Relaxed structures: BaFeO3

In BaFeO3, one Ba atom in 7 was replaced by Rb, Y or Eu. All runs used one cell of 35 atoms, in which the atoms and the lattice relaxed.

Rb substituting for Ba in BaFeO3 (Pm-3m), 1 in 7, spin-polarized, relaxed in PBEsol:
{"group": "R-3", "cell": {"a": 14.505, "c": 6.713}, "sites": [["Ba", "18f", 0.0471, 0.2372, 0.6686], ["Fe", "3b", 0, 0, 0.5], ["Fe", "18f", 0.0474, 0.2367, 0.1665], ["O", "9e", 0, 0.5, 0], ["O", "18f", 0.0239, 0.6193, 0.3328], ["O", "18f", 0.024, 0.1208, 0.3364], ["O", "18f", 0.0728, 0.8558, 0.0003], ["Rb", "3a", 0, 0, 0]]}

Y substituting for Ba in BaFeO3 (Pm-3m), 1 in 7, spin-polarized, relaxed in PBEsol:
{"group": "R-3", "cell": {"a": 14.446, "c": 6.684}, "sites": [["Ba", "18f", 0.0476, 0.2383, 0.6648], ["Fe", "3b", 0, 0, 0.5], ["Fe", "18f", 0.0474, 0.2372, 0.1653], ["O", "9e", 0, 0.5, 0], ["O", "18f", 0.0229, 0.114, 0.3224], ["O", "18f", 0.0233, 0.6176, 0.3375], ["O", "18f", 0.0678, 0.8639, 0.0006], ["Y", "3a", 0, 0, 0]]}

Eu substituting for Ba in BaFeO3 (Pm-3m), 1 in 7, spin-polarized, relaxed in PBEsol:
{"group": "R-3", "cell": {"a": 14.471, "c": 6.697}, "sites": [["Ba", "18f", 0.0476, 0.2383, 0.6652], ["Eu", "3a", 0, 0, 0], ["Fe", "3b", 0, 0, 0.5], ["Fe", "18f", 0.0474, 0.2374, 0.1656], ["O", "9e", 0, 0.5, 0], ["O", "18f", 0.0232, 0.1153, 0.3256], ["O", "18f", 0.0235, 0.618, 0.3365], ["O", "18f", 0.0689, 0.8619, 0.0005]]}
